Relaxed structures from a DFT study of Ca on Al's site in AlN (P63mc)

They can include metastable forms and reference structures, such as a clean host or a free molecule. Learned potentials proposed many of the starting structures, and made any amorphous part.

A periodic cell (Al31CaN32, charge -1), relaxed in r2SCAN:
64
Lattice="7.7677 2.6908 -4.9791 -1.5535 8.0724 -4.9791 7.7677 2.6908 4.9791" pbc="T T T"
N 4.658 9.88 -8.058
N 7.777 9.867 -8.049
Al 3.117 8.972 -7.459
Al 6.211 8.986 -7.466
N 7.759 6.585 -5.668
N 4.67 6.272 -5.557
N 3.167 8.961 -5.568
N 6.2 9.027 -5.575
N 9.351 9.006 -5.57
N 10.857 11.615 -5.569
Ca 7.77 4.483 -5.021
Al 3.114 7.171 -4.984
Al 6.206 7.239 -4.984
Al 9.318 7.225 -4.986
Al 4.667 9.876 -4.963
Al 7.777 9.854 -4.976
Al 10.879 9.863 -4.964
Al 12.384 12.534 -4.986
N 1.574 4.496 -3.087
N 4.656 4.483 -3.069
N 10.879 4.476 -3.07
N 3.111 7.173 -3.088
N 6.213 7.18 -3.07
N 9.308 7.17 -3.079
N 12.39 7.193 -3.092
N 4.66 9.842 -3.087
N 7.772 9.832 -3.095
N 10.873 9.867 -3.064
N 13.947 9.889 -3.092
N 7.766 4.484 -2.772
Al -0.008 3.643 -2.509
Al 3.103 3.583 -2.482
Al 1.565 6.279 -2.482
Al 4.662 6.277 -2.496
Al 10.858 6.272 -2.487
Al 3.112 8.958 -2.482
Al 6.216 8.974 -2.483
Al 9.324 8.958 -2.48
Al 12.427 8.97 -2.477
Al 6.202 3.587 -2.424
Al 9.329 3.582 -2.421
Al 7.761 6.288 -2.424
N 1.827 0.739 -0.693
N 13.712 6.132 -0.689
N 3.094 3.579 -0.582
N 4.655 6.281 -0.596
N 10.817 6.26 -0.596
N 9.357 8.921 -0.589
N 6.214 8.984 -0.582
N 6.175 3.59 -0.525
N 9.34 3.576 -0.524
N 7.746 6.31 -0.525
Al 3.163 1.765 -0.004
Al 4.632 4.496 0.009
Al 7.76 4.488 -0.002
Al 10.89 4.481 0.003
Al 12.369 7.149 -0.004
Al 6.19 7.193 0.009
Al 9.315 7.164 0.016
Al 7.82 9.832 -0.004
N 10.905 4.497 1.884
N 7.764 4.486 1.954
Al 6.162 3.565 2.47
Al 9.371 3.558 2.464

A periodic cell (Al31CaN32, charge +1, atomic moments summing to 1.4 μB), relaxed in r2SCAN:
64
Lattice="7.7677 2.6908 -4.9791 -1.5535 8.0724 -4.9791 7.7677 2.6908 4.9791" pbc="T T T"
N 4.66 9.878 -8.05
N 7.776 9.869 -8.048
Al 3.117 8.964 -7.461
Al 6.214 8.986 -7.467
N 7.774 6.628 -5.672
N 4.683 6.265 -5.559
N 3.155 8.955 -5.571
N 6.208 9.018 -5.575
N 9.336 9.007 -5.573
N 10.848 11.627 -5.572
Ca 7.746 4.497 -5.092
Al 3.119 7.168 -4.981
Al 9.369 7.241 -4.956
Al 6.17 7.254 -4.956
Al 4.665 9.869 -4.968
Al 7.772 9.862 -4.973
Al 10.881 9.862 -4.958
Al 12.395 12.482 -4.956
N 1.577 4.5 -3.086
N 4.661 4.483 -3.065
N 10.876 4.475 -3.069
N 3.115 7.171 -3.088
N 6.215 7.175 -3.065
N 9.31 7.169 -3.071
N 12.393 7.186 -3.086
N 4.659 9.838 -3.087
N 7.772 9.837 -3.084
N 10.874 9.866 -3.066
N 13.954 9.89 -3.086
N 7.765 4.485 -2.813
Al 3.106 3.585 -2.482
Al 1.569 6.286 -2.49
Al 4.66 6.278 -2.484
Al 10.859 6.269 -2.487
Al 3.108 8.951 -2.489
Al 6.215 8.971 -2.482
Al 9.33 8.962 -2.483
Al 12.425 8.97 -2.484
Al 6.187 3.576 -2.422
Al 9.345 3.573 -2.429
Al 7.763 6.306 -2.422
N 1.828 0.737 -0.687
N 13.683 6.098 -0.693
N 3.096 3.578 -0.58
N 4.653 6.282 -0.589
N 10.829 6.259 -0.595
N 9.357 8.934 -0.592
N 6.216 8.982 -0.58
N 6.188 3.591 -0.523
N 9.322 3.586 -0.527
N 7.751 6.298 -0.523
Al 3.184 1.786 0.014
Al 4.638 4.501 0.006
Al 7.758 4.489 0.016
Al 10.879 4.482 0.006
Al 6.188 7.186 0.006
Al 9.32 7.17 0.012
Al 12.338 7.173 0.023
Al 7.812 9.802 0.014
N 10.902 4.495 1.895
N 7.763 4.487 1.992
Al 6.157 3.557 2.419
Al 9.371 3.558 2.434
Al 7.766 6.343 2.419

A periodic cell (Al31CaN32, charge +3), relaxed in r2SCAN:
64
Lattice="7.7677 2.6908 -4.9791 -1.5535 8.0724 -4.9791 7.7677 2.6908 4.9791" pbc="T T T"
N 4.646 9.89 -8.053
N 7.744 9.899 -8.081
Al 3.092 8.971 -7.465
Al 6.2 8.965 -7.456
N 7.783 6.498 -5.652
N 3.184 8.963 -5.576
N 6.241 8.987 -5.577
N 9.345 9.085 -5.586
N 4.636 6.302 -5.549
N 10.891 11.729 -5.527
Al 6.228 7.181 -4.986
Al 9.293 7.359 -4.998
Al 4.759 9.843 -4.98
Al 7.769 9.845 -4.96
Al 3.073 7.215 -4.948
Al 10.877 9.915 -4.948
Al 12.506 12.405 -4.92
Al 4.369 4.672 -4.828
Ca 8.695 4.81 -4.645
N 1.568 4.529 -3.069
N 10.842 4.487 -3.066
N 6.185 7.147 -3.096
N 3.103 7.204 -3.064
N 9.287 7.176 -3.091
N 7.724 9.824 -3.064
N 4.641 9.857 -3.08
N 10.85 9.877 -3.058
N 13.929 9.875 -3.053
N 4.641 4.472 -3.041
N 12.406 7.17 -3.028
N 7.769 4.477 -2.658
Al -0.019 3.64 -2.511
Al 1.552 6.312 -2.497
Al 4.649 6.3 -2.463
Al 6.183 8.895 -2.477
Al 9.304 8.982 -2.474
Al 12.403 8.988 -2.461
Al 3.055 3.584 -2.442
Al 6.188 3.58 -2.423
Al 7.717 6.332 -2.404
Al 10.834 6.322 -2.44
Al 3.119 8.96 -2.42
Al 9.334 3.527 -2.306
N 4.616 6.277 -0.578
N 7.761 6.343 -0.556
N 10.853 6.289 -0.558
N 6.172 8.762 -0.586
N 9.296 9.008 -0.578
N 3.052 3.602 -0.533
N 6.113 3.558 -0.51
N 9.37 3.575 -0.453
Al 7.747 4.527 -0.17
Al 4.629 4.562 0.038
Al 9.273 7.2 0.039
Al 7.66 9.654 0.02
Al 10.896 4.512 0.075
Al 6.182 7.075 0.063
Al 3.695 2.078 0.213
N 7.737 4.6 1.719
N 10.832 4.483 1.983
Al 6.274 3.636 2.239
Al 9.2 3.602 2.178
N 8.35 3.105 3.945
N 7.044 3.177 4.011

A periodic cell (Al31CaN32, charge +3, atomic moments summing to 1.3 μB), relaxed in r2SCAN:
64
Lattice="7.7677 2.6908 -4.9791 -1.5535 8.0724 -4.9791 7.7677 2.6908 4.9791" pbc="T T T"
N 4.649 9.89 -8.062
N 7.746 9.898 -8.081
Al 6.195 8.963 -7.453
N 7.788 6.56 -5.673
N 4.647 6.304 -5.552
N 3.162 8.966 -5.58
N 6.222 9.001 -5.585
N 9.363 9.083 -5.598
N 10.9 11.728 -5.543
Al 3.085 7.214 -4.958
Al 6.234 7.201 -4.988
Al 9.301 7.358 -5
Al 4.735 9.846 -4.974
Al 7.778 9.823 -4.981
Al 10.884 9.914 -4.956
Al 12.494 12.412 -4.928
Al 4.394 4.669 -4.832
Ca 8.513 4.824 -4.632
N 1.584 4.527 -3.081
N 10.838 4.481 -3.066
N 3.112 7.199 -3.077
N 6.198 7.152 -3.09
N 9.293 7.165 -3.089
N 4.648 9.849 -3.089
N 7.751 9.799 -3.105
N 10.863 9.873 -3.065
N 13.934 9.876 -3.063
N 4.649 4.474 -3.045
N 12.413 7.164 -3.025
N 7.773 4.489 -2.575
Al -0.008 3.648 -2.515
Al 1.569 6.307 -2.498
Al 4.659 6.299 -2.465
Al 6.197 8.917 -2.492
Al 9.315 8.973 -2.489
Al 12.416 8.981 -2.464
Al 10.863 11.657 -2.489
Al 3.064 3.58 -2.447
Al 6.19 3.58 -2.409
Al 7.724 6.346 -2.365
Al 10.841 6.312 -2.446
Al 3.127 8.958 -2.441
Al 9.338 3.535 -2.299
N 14.768 5.995 -0.819
N 4.623 6.274 -0.579
N 10.87 6.291 -0.564
N 6.179 8.788 -0.592
N 9.305 9.006 -0.588
N 3.046 3.598 -0.542
N 6.108 3.557 -0.502
N 7.767 6.354 -0.521
N 9.381 3.569 -0.436
Al 7.745 4.521 -0.187
Al 4.627 4.549 0.039
Al 9.295 7.194 0.037
Al 7.687 9.626 0.034
Al 10.913 4.513 0.065
Al 6.18 7.085 0.061
Al 3.607 2.04 0.186
N 7.743 4.571 1.752
N 10.841 4.477 1.973
Al 9.229 3.556 2.103
Al 6.263 3.602 2.253
N 8.27 3.103 3.969

A periodic cell (Al31CaN32, atomic moments summing to 0.7 μB), relaxed in r2SCAN:
64
Lattice="7.7677 2.6908 -4.9791 -1.5535 8.0724 -4.9791 7.7677 2.6908 4.9791" pbc="T T T"
N 4.656 9.877 -8.045
N 7.777 9.864 -8.045
Al 6.215 8.988 -7.464
Al 3.11 8.97 -7.45
N 7.775 6.642 -5.675
N 4.681 6.266 -5.552
N 3.157 8.959 -5.561
N 6.206 9.021 -5.572
N 9.345 9.009 -5.569
N 10.851 11.619 -5.57
Ca 7.698 4.52 -5.084
Al 0.048 7.154 -4.973
Al 3.11 7.172 -4.978
Al 9.364 7.237 -4.956
Al 6.177 7.256 -4.954
Al 4.661 9.87 -4.965
Al 7.775 9.866 -4.971
Al 10.885 9.859 -4.953
Al 12.396 12.483 -4.954
N 1.581 4.498 -3.084
N 4.662 4.48 -3.059
N 10.879 4.475 -3.065
N 3.117 7.168 -3.084
N 6.218 7.175 -3.06
N 9.308 7.171 -3.067
N 12.39 7.19 -3.083
N 4.661 9.833 -3.084
N 7.77 9.838 -3.09
N 10.873 9.866 -3.059
N 13.951 9.889 -3.084
N 7.76 4.487 -2.832
Al 3.106 3.578 -2.475
Al 1.567 6.286 -2.487
Al 4.663 6.276 -2.482
Al 10.856 6.265 -2.487
Al 3.105 8.951 -2.487
Al 6.221 8.972 -2.475
Al 9.32 8.964 -2.471
Al 12.425 8.97 -2.475
Al 6.211 3.588 -2.417
Al 9.32 3.586 -2.441
Al 7.765 6.278 -2.418
N 1.775 0.768 -0.665
N 13.663 6.084 -0.699
N 3.098 3.578 -0.576
N 4.657 6.279 -0.585
N 10.826 6.256 -0.594
N 9.354 8.928 -0.583
N 6.218 8.979 -0.575
N 6.185 3.588 -0.516
N 9.329 3.581 -0.533
N 7.753 6.3 -0.517
Al 3.148 1.762 0.006
Al 4.638 4.493 0.011
Al 7.763 4.485 0.009
Al 10.876 4.475 0.009
Al 6.195 7.187 0.011
Al 9.317 7.17 0.015
Al 12.335 7.168 0.027
N 10.899 4.495 1.89
N 7.759 4.488 1.983
Al 6.156 3.554 2.422
Al 7.767 6.343 2.428
Al 9.374 3.556 2.481

A periodic cell (Al31CaN32, charge +2, atomic moments summing to 2.2 μB), relaxed in r2SCAN:
64
Lattice="7.7677 2.6908 -4.9791 -1.5535 8.0724 -4.9791 7.7677 2.6908 4.9791" pbc="T T T"
N 4.662 9.878 -8.052
N 7.769 9.871 -8.047
Al 6.21 8.981 -7.465
N 7.769 6.613 -5.658
N 4.683 6.265 -5.564
N 3.15 8.951 -5.579
N 6.206 9.015 -5.575
N 9.33 9.007 -5.578
N 10.846 11.633 -5.578
Ca 7.779 4.478 -5.092
Al 3.121 7.166 -4.982
Al 9.374 7.247 -4.954
Al 6.158 7.253 -4.954
Al 4.666 9.867 -4.972
Al 7.768 9.856 -4.975
Al 10.878 9.864 -4.964
Al 12.392 12.475 -4.954
N 1.568 4.5 -3.087
N 4.658 4.487 -3.066
N 10.87 4.479 -3.069
N 3.109 7.174 -3.092
N 6.21 7.176 -3.065
N 9.311 7.167 -3.073
N 12.397 7.186 -3.09
N 4.654 9.846 -3.087
N 7.771 9.836 -3.086
N 10.874 9.866 -3.074
N 13.957 9.887 -3.09
N 7.765 4.485 -2.771
Al 3.102 3.588 -2.488
Al 1.569 6.286 -2.492
Al 4.65 6.284 -2.487
Al 10.862 6.275 -2.486
Al 3.107 8.951 -2.492
Al 6.21 8.973 -2.487
Al 9.334 8.963 -2.493
Al 12.423 8.972 -2.49
Al 10.886 11.651 -2.493
Al 6.156 3.562 -2.423
Al 9.372 3.557 -2.411
Al 7.76 6.34 -2.423
N 1.875 0.711 -0.696
N 13.693 6.11 -0.678
N 3.094 3.582 -0.584
N 4.649 6.285 -0.594
N 10.83 6.261 -0.596
N 9.357 8.939 -0.6
N 6.212 8.983 -0.584
N 6.198 3.598 -0.524
N 9.311 3.592 -0.517
N 7.751 6.285 -0.523
Al 3.219 1.813 0.029
Al 4.636 4.51 0.001
Al 7.755 4.49 0.047
Al 10.883 4.488 0.004
Al 6.18 7.183 0.001
Al 9.322 7.169 0.008
Al 12.332 7.184 0.024
Al 7.807 9.759 0.029
N 10.902 4.496 1.893
N 7.762 4.487 2.022
Al 6.152 3.559 2.421
Al 9.374 3.556 2.393
Al 7.761 6.346 2.421

A periodic cell (Al77CaN78, charge -1), relaxed in r2SCAN:
156
Lattice="10.8748 2.6908 4.9791 6.2141 5.3816 -9.9581 -1.5535 8.0724 9.9581" pbc="T T T"
Al 7.78 6.275 -7.396
N 10.87 6.275 -5.552
N 4.626 6.259 -5.506
N 7.797 6.263 -5.499
Al 4.653 4.476 -4.952
Al 6.21 7.181 -5.021
Al 12.421 7.174 -4.971
Al 7.769 4.482 -4.948
Al 9.329 7.178 -4.95
N 4.667 4.479 -3.057
N 7.771 4.478 -3.052
N 6.214 7.179 -3.092
N 9.331 7.178 -3.053
N 12.426 7.175 -3.064
N 15.532 7.173 -3.064
N 7.777 9.864 -3.061
N 10.867 9.872 -3.064
N 13.976 9.865 -3.064
Al 3.107 3.586 -2.478
Al 6.215 3.583 -2.473
Al 4.668 6.282 -2.491
Al 7.761 6.285 -2.495
Al 10.878 6.274 -2.468
Al 13.983 6.277 -2.483
Al 6.216 8.966 -2.488
Al 9.323 8.97 -2.469
Al 12.424 8.973 -2.481
Al 15.524 8.963 -2.423
N 3.104 3.587 -0.575
N 6.217 3.585 -0.579
N 4.667 6.28 -0.584
N 7.765 6.282 -0.597
N 10.88 6.267 -0.566
N 13.983 6.276 -0.59
N 6.217 8.966 -0.58
N 9.333 8.957 -0.578
N 12.423 8.971 -0.584
N 7.81 11.605 -0.572
N 4.667 11.673 -0.572
N 10.887 11.652 -0.574
N 13.987 11.659 -0.573
Al 3.172 1.771 0.009
Al 4.66 4.484 0.007
Al 7.762 4.493 -0.002
Al 3.13 7.199 0.013
Al 6.217 7.175 0.007
Al 9.318 7.17 -0.002
Al 12.438 7.179 0
Al 7.782 9.84 0.015
Al 4.67 9.879 0.01
Al 10.876 9.86 0.018
Al 13.97 9.867 0.028
Al 6.271 12.524 0.009
Al 9.334 12.553 0.011
Al 12.435 12.555 0.015
Al 10.879 4.482 0.058
N 3.113 1.794 1.92
N 1.552 4.494 1.915
N 4.651 4.491 1.907
N 7.741 4.499 1.879
N 3.115 7.183 1.911
N 6.21 7.179 1.909
N 9.299 7.187 1.88
N 12.454 7.193 1.882
N 4.663 9.873 1.912
N 7.761 9.866 1.913
N 10.872 9.861 1.918
N 13.982 9.877 1.923
N 6.219 12.559 1.919
N 9.321 12.558 1.915
N 12.425 12.55 1.913
N 15.532 12.561 1.926
N 10.879 4.482 1.98
N 0 1.796 2.209
Al 3.098 3.588 2.499
Al 6.204 3.594 2.506
Al 9.267 3.559 2.485
Al 1.56 6.284 2.497
Al 4.66 6.28 2.504
Al 7.768 6.278 2.496
Al 10.877 6.34 2.484
Al 3.113 8.974 2.499
Al 6.212 8.971 2.504
Al 9.313 8.97 2.509
Al 12.434 8.976 2.511
Al 4.662 11.671 2.5
Al 7.766 11.661 2.505
Al 10.871 11.657 2.504
Al 13.982 11.667 2.511
Al 12.431 14.343 2.513
Al 9.324 14.353 2.508
N 9.05 3.436 4.302
N 10.875 6.588 4.302
N 3.087 3.587 4.405
N 6.14 3.587 4.403
N 1.563 6.286 4.395
N 4.655 6.285 4.404
N 7.766 6.278 4.4
N 3.112 8.973 4.394
N 6.208 8.971 4.404
N 9.285 9.025 4.405
N 12.46 9.033 4.406
N 4.66 11.665 4.407
N 7.76 11.669 4.406
N 10.863 11.655 4.402
N 13.991 11.678 4.409
N 12.393 14.294 4.409
N -0.005 3.631 4.452
Ca 10.878 4.482 4.943
Al 1.552 4.498 5.005
Al 4.627 4.492 4.995
Al 7.706 4.461 4.983
Al 3.106 7.186 4.993
Al 6.215 7.174 4.992
Al 9.311 7.233 4.982
Al 12.436 7.239 4.984
Al 1.56 9.87 4.978
Al 4.659 9.87 4.99
Al 7.749 9.888 4.998
Al 10.869 9.867 4.988
Al 12.415 12.531 5
Al 9.317 12.557 4.992
Al 13.934 15.213 4.984
N 0.008 7.147 6.862
N 3.109 7.18 6.894
N 6.215 7.176 6.892
N 9.318 7.179 6.891
N 1.583 9.878 6.86
N 4.67 9.868 6.885
N 7.766 9.875 6.898
N 10.874 9.868 6.893
N 12.424 12.549 6.9
N 9.321 12.557 6.893
Al 1.56 6.273 7.493
Al 4.662 6.281 7.487
Al 7.773 6.276 7.479
Al 10.874 6.295 7.535
Al 0.06 8.937 7.466
Al 3.119 8.974 7.489
Al 6.217 8.969 7.481
Al 9.32 8.967 7.476
Al 7.772 11.664 7.496
Al 10.869 11.658 7.489
N 0.277 8.817 9.282
N 3.184 8.967 9.385
N 6.233 8.965 9.375
N 9.325 8.972 9.369
N 7.776 11.664 9.396
N 10.872 11.661 9.391
Al 9.315 7.188 9.988
Al 4.698 9.87 9.982
Al 7.778 9.86 9.962
Al 10.878 9.857 9.959
N 7.769 9.84 11.843
N 4.67 9.869 11.881
Al 9.325 8.976 12.463

A periodic cell (Al31CaN32, net moment 1 μB), relaxed in HSE06:
64
Lattice="7.7677 2.6908 -4.9791 -1.5535 8.0724 -4.9791 7.7677 2.6908 4.9791" pbc="T T T"
N 4.664 9.883 -8.041
N 7.78 9.865 -8.042
Al 6.225 8.982 -7.453
Al 3.11 8.974 -7.445
N 4.68 6.275 -5.551
N 7.765 6.536 -5.644
N 3.153 8.968 -5.559
N 6.203 9.022 -5.564
N 9.353 9.005 -5.561
N 10.864 11.634 -5.569
Ca 7.683 4.458 -5.071
Al 0.059 7.154 -4.971
Al 3.111 7.181 -4.978
Al 6.216 7.243 -4.969
Al 9.32 7.218 -4.973
Al 4.665 9.867 -4.968
Al 7.781 9.857 -4.97
Al 10.88 9.859 -4.957
Al 4.535 4.512 -4.938
Al 12.406 12.449 -4.935
N 1.577 4.494 -3.087
N 4.663 4.485 -3.058
N 10.878 4.48 -3.063
N 3.111 7.173 -3.082
N 6.215 7.183 -3.062
N 9.309 7.174 -3.07
N 12.387 7.198 -3.089
N 4.659 9.84 -3.084
N 7.773 9.841 -3.085
N 10.876 9.875 -3.059
N 13.954 9.89 -3.088
N 7.759 4.481 -2.836
Al 3.099 3.583 -2.468
Al -0.002 3.651 -2.507
Al 1.565 6.278 -2.474
Al 4.665 6.289 -2.485
Al 10.853 6.274 -2.496
Al 3.104 8.957 -2.49
Al 6.223 8.975 -2.48
Al 9.325 8.963 -2.476
Al 12.429 8.979 -2.477
Al 6.21 3.593 -2.402
Al 9.323 3.586 -2.435
Al 7.763 6.281 -2.437
N 1.768 0.773 -0.662
N 13.633 6.079 -0.72
N 3.096 3.585 -0.575
N 4.661 6.29 -0.589
N 10.835 6.258 -0.596
N 9.36 8.929 -0.584
N 6.224 8.987 -0.576
N 6.182 3.594 -0.503
N 9.339 3.579 -0.529
N 7.757 6.302 -0.531
Al 3.142 1.773 0.005
Al 4.626 4.505 0.004
Al 7.773 4.49 -0.003
Al 10.881 4.478 0.013
Al 6.205 7.186 0.011
Al 9.314 7.17 0.015
N 10.902 4.499 1.893
N 7.762 4.487 1.975
Al 6.162 3.569 2.353
Al 9.375 3.559 2.481

A periodic cell (Al31CaN32, charge -1), relaxed in HSE06:
64
Lattice="7.7677 2.6908 -4.9791 -1.5535 8.0724 -4.9791 7.7677 2.6908 4.9791" pbc="T T T"
N 4.659 9.88 -8.056
N 7.776 9.867 -8.049
Al 3.115 8.974 -7.455
Al 6.212 8.984 -7.465
N 7.758 6.559 -5.665
N 4.671 6.272 -5.555
N 3.167 8.964 -5.564
N 6.2 9.027 -5.573
N 9.357 9.001 -5.565
N 10.864 11.612 -5.566
Ca 7.769 4.483 -5.025
Al 3.113 7.171 -4.984
Al 6.211 7.237 -4.987
Al 9.312 7.219 -4.986
Al 7.781 9.849 -4.977
Al 4.669 9.877 -4.961
Al 10.882 9.861 -4.962
Al 12.385 12.542 -4.986
N 1.574 4.495 -3.085
N 4.66 4.483 -3.072
N 10.877 4.476 -3.071
N 3.107 7.175 -3.087
N 6.213 7.176 -3.071
N 9.308 7.17 -3.077
N 12.389 7.197 -3.093
N 4.662 9.842 -3.085
N 7.769 9.832 -3.096
N 10.868 9.869 -3.062
N 13.944 9.888 -3.093
N 7.768 4.484 -2.794
Al -0.01 3.645 -2.51
Al 3.105 3.585 -2.483
Al 1.562 6.278 -2.478
Al 4.66 6.278 -2.499
Al 10.86 6.272 -2.486
Al 3.112 8.961 -2.478
Al 6.215 8.971 -2.482
Al 9.32 8.959 -2.476
Al 12.423 8.972 -2.475
Al 6.206 3.589 -2.424
Al 9.329 3.583 -2.419
Al 7.762 6.285 -2.424
N 1.804 0.752 -0.689
N 13.733 6.146 -0.686
N 3.091 3.577 -0.582
N 4.657 6.28 -0.598
N 10.817 6.261 -0.595
N 9.355 8.919 -0.585
N 6.214 8.988 -0.582
N 6.174 3.59 -0.524
N 9.346 3.573 -0.521
N 7.745 6.311 -0.524
Al 3.157 1.762 -0.006
Al 4.63 4.494 0.007
Al 7.763 4.487 -0.011
Al 10.896 4.481 0.002
Al 12.372 7.147 -0.008
Al 6.189 7.197 0.008
Al 9.315 7.162 0.018
Al 7.82 9.838 -0.006
N 10.905 4.5 1.883
N 7.763 4.487 1.95
Al 6.159 3.567 2.469
Al 9.371 3.559 2.463

A periodic cell (Al31CaN32, net moment 1 μB), relaxed in HSE06:
64
Lattice="7.7677 2.6908 -4.9791 -1.5535 8.0724 -4.9791 7.7677 2.6908 4.9791" pbc="T T T"
N 4.656 9.872 -8.052
N 7.775 9.865 -8.046
Al 3.114 8.967 -7.457
Al 6.209 8.99 -7.479
N 7.764 6.695 -5.706
N 4.673 6.259 -5.554
N 3.165 8.951 -5.565
N 6.213 9.01 -5.579
N 9.339 8.99 -5.572
N 10.86 11.612 -5.564
Ca 7.763 4.564 -5.064
Al 0.036 7.152 -4.977
Al 3.104 7.165 -4.979
Al 4.662 9.873 -4.964
Al 7.777 9.862 -4.969
Al 10.885 9.864 -4.959
Al 12.392 12.539 -4.978
Al 9.407 7.249 -4.936
Al 6.123 7.268 -4.938
N 1.578 4.496 -3.083
N 4.656 4.477 -3.064
N 10.882 4.47 -3.066
N 3.112 7.168 -3.084
N 6.215 7.168 -3.06
N 9.307 7.162 -3.064
N 12.394 7.184 -3.089
N 4.665 9.837 -3.087
N 7.768 9.831 -3.09
N 10.867 9.859 -3.062
N 13.939 9.888 -3.089
N 7.766 4.492 -2.83
Al 3.11 3.573 -2.483
Al 1.563 6.285 -2.493
Al 4.654 6.265 -2.485
Al 10.868 6.259 -2.476
Al 3.113 8.955 -2.477
Al 6.215 8.974 -2.47
Al 9.318 8.963 -2.467
Al 12.417 8.96 -2.479
Al 6.211 3.585 -2.439
Al 9.324 3.584 -2.436
Al 7.762 6.277 -2.401
N 1.775 0.766 -0.667
N 13.756 6.151 -0.667
N 3.096 3.566 -0.578
N 4.652 6.269 -0.589
N 10.823 6.257 -0.589
N 9.346 8.925 -0.581
N 6.211 8.977 -0.577
N 6.189 3.582 -0.533
N 9.337 3.573 -0.53
N 7.747 6.301 -0.504
Al 3.16 1.748 0.006
Al 4.648 4.482 0.01
Al 7.765 4.475 -0.002
Al 10.889 4.475 0.006
Al 12.372 7.135 0.007
Al 6.18 7.193 0.004
Al 9.324 7.167 0.011
N 10.899 4.489 1.889
N 7.763 4.486 1.975
Al 7.758 6.332 2.349
Al 6.157 3.553 2.478
Al 9.374 3.552 2.478

A periodic cell (Al31CaN32, charge +1), relaxed in HSE06:
64
Lattice="7.7677 2.6908 -4.9791 -1.5535 8.0724 -4.9791 7.7677 2.6908 4.9791" pbc="T T T"
N 4.661 9.879 -8.041
N 7.78 9.861 -8.045
Al 6.222 8.986 -7.469
Al 3.109 8.967 -7.448
N 7.762 6.666 -5.693
N 4.685 6.264 -5.554
N 3.159 8.959 -5.562
N 6.22 9.008 -5.575
N 9.342 8.987 -5.571
N 10.869 11.632 -5.571
Ca 7.709 4.518 -5.102
Al 0.052 7.156 -4.97
Al 3.102 7.177 -4.98
Al 4.665 9.864 -4.973
Al 7.783 9.866 -4.971
Al 10.882 9.861 -4.96
Al 4.536 4.506 -4.927
Al 9.407 7.244 -4.931
Al 6.132 7.272 -4.926
Al 12.411 12.447 -4.931
N 1.584 4.496 -3.088
N 4.663 4.481 -3.054
N 10.885 4.476 -3.066
N 3.119 7.168 -3.085
N 6.218 7.174 -3.054
N 9.31 7.168 -3.061
N 12.393 7.19 -3.093
N 4.666 9.833 -3.088
N 7.774 9.837 -3.091
N 10.873 9.866 -3.067
N 13.951 9.889 -3.093
N 7.759 4.489 -2.866
Al 3.106 3.571 -2.472
Al 9.326 3.584 -2.454
Al 1.569 6.286 -2.491
Al 4.659 6.279 -2.475
Al 10.864 6.262 -2.49
Al 3.108 8.951 -2.491
Al 6.227 8.977 -2.472
Al 9.324 8.968 -2.469
Al 12.424 8.971 -2.487
Al 6.215 3.589 -2.417
Al 7.766 6.276 -2.417
N 1.75 0.783 -0.654
N 13.643 6.088 -0.714
N 3.1 3.572 -0.576
N 4.657 6.28 -0.586
N 10.843 6.253 -0.595
N 9.356 8.928 -0.583
N 6.223 8.982 -0.576
N 6.197 3.587 -0.513
N 9.335 3.579 -0.544
N 7.76 6.292 -0.513
Al 3.149 1.757 0.009
Al 4.642 4.493 0.001
Al 7.778 4.478 0.001
Al 10.882 4.471 0.008
Al 6.197 7.186 0.001
Al 9.325 7.171 0.006
N 10.903 4.493 1.888
N 7.765 4.486 1.999
Al 6.161 3.558 2.352
Al 7.767 6.338 2.352
Al 9.388 3.548 2.483

A periodic cell (Al31CaN32, charge +3), relaxed in HSE06:
64
Lattice="7.7677 2.6908 -4.9791 -1.5535 8.0724 -4.9791 7.7677 2.6908 4.9791" pbc="T T T"
N 7.746 9.896 -8.077
N 4.65 9.89 -8.049
Al 3.092 8.973 -7.466
Al 6.202 8.964 -7.45
N 7.791 6.496 -5.65
N 3.179 8.964 -5.577
N 6.24 8.983 -5.575
N 9.35 9.089 -5.588
N 4.636 6.3 -5.549
N 10.894 11.731 -5.53
Al 6.234 7.176 -4.988
Al 9.292 7.366 -5.001
Al 4.758 9.839 -4.981
Al 7.772 9.838 -4.959
Al 3.073 7.217 -4.949
Al 10.876 9.918 -4.945
Al 12.505 12.398 -4.913
Al 4.355 4.679 -4.819
Ca 8.687 4.812 -4.645
N 1.57 4.526 -3.072
N 10.835 4.487 -3.065
N 6.184 7.148 -3.097
N 3.103 7.205 -3.065
N 9.287 7.171 -3.093
N 7.726 9.829 -3.068
N 4.639 9.857 -3.086
N 10.849 9.876 -3.055
N 13.931 9.876 -3.053
N 4.642 4.472 -3.038
N 12.4 7.17 -3.035
N 7.776 4.48 -2.665
Al -0.017 3.639 -2.508
Al 1.556 6.31 -2.497
Al 4.649 6.302 -2.462
Al 6.185 8.901 -2.483
Al 9.298 8.979 -2.477
Al 12.404 8.985 -2.463
Al 3.056 3.584 -2.437
Al 6.194 3.581 -2.421
Al 7.715 6.334 -2.4
Al 10.833 6.322 -2.439
Al 3.121 8.963 -2.424
Al 9.331 3.523 -2.3
N 4.614 6.281 -0.578
N 7.759 6.341 -0.553
N 10.852 6.291 -0.557
N 6.175 8.766 -0.585
N 9.296 9.007 -0.578
N 3.047 3.596 -0.529
N 6.109 3.558 -0.508
N 9.373 3.575 -0.444
Al 7.745 4.526 -0.173
Al 4.624 4.565 0.032
Al 9.27 7.198 0.037
Al 7.664 9.653 0.027
Al 10.902 4.514 0.074
Al 6.181 7.077 0.062
Al 3.696 2.079 0.22
N 7.735 4.598 1.718
N 10.837 4.487 1.98
Al 6.269 3.634 2.222
Al 9.205 3.603 2.162
N 8.326 3.115 3.957
N 7.069 3.167 4.006
